Computed properties of InAl2N2As (P3m1)

This crystal was derived from InAl2P2As (P3m1; itself made from AlP by substitution) by replacing P by N.

How was it computed?
PBEsol: plane-wave DFT (VASP), gave the structure
PET-OMat-S: machine-learned potential, relaxed for itself

Computing times, on virtual CPUs of a shared server
Method | k-points | One run
PBEsol (VASP) | 12×12×4 | 86 s on 1 CPU
PET-OMat-S | n/a | under 1 s on 1 CPU
One run is the wall time to compute the 6-atom cell from scratch, at fixed geometry with those k-points, plus any analysis of its bands, orbitals and charges, which differs between methods.

An atom moved by 1.1 Å as the cell relaxed, so its bonds may not be those that it was built with. The cell's proportions changed by 46% as it relaxed. A machine-learned potential finds that this structure, once disturbed, distorts and gains at least 69 meV per atom. The density of states is a broadened average over interpolated bands, and can be 20% or more from the value at the Fermi level itself.

Where are the atoms?
data_InAl2N2As
_symmetry_space_group_name_H-M 'P3m1'
_symmetry_Int_Tables_number 156
_cell_length_a 3.066
_cell_length_b 3.066
_cell_length_c 11.051
_cell_angle_alpha 90
_cell_angle_beta 90
_cell_angle_gamma 120
loop_
_atom_site_label
_atom_site_fract_x
_atom_site_fract_y
_atom_site_fract_z
Al1 0.6667 0.3333 0.4042
Al2 0.3333 0.6667 0.6344
N1 0.3333 0.6667 0.4604
N2 0 0 0.6872
As1 0.6667 0.3333 0.1741
In1 0 0 0.8897

What does the calculation predict?
Method | Formation energy (eV/atom) | Volume per atom (Å³) | Bulk modulus (GPa) | Density of states at E_F (states/eV per atom)
PBEsol | −0.759 | 15.00 | n/a | 0.19
PET-OMat-S | −0.715 | 15.59 | 95 | n/a

It has no band gap in PBEsol.

What is known of its stability?
At 0 K, PET-OMat-S finds it unstable, with imaginary vibration in a supercell of 24 atoms (down to 133i cm⁻¹).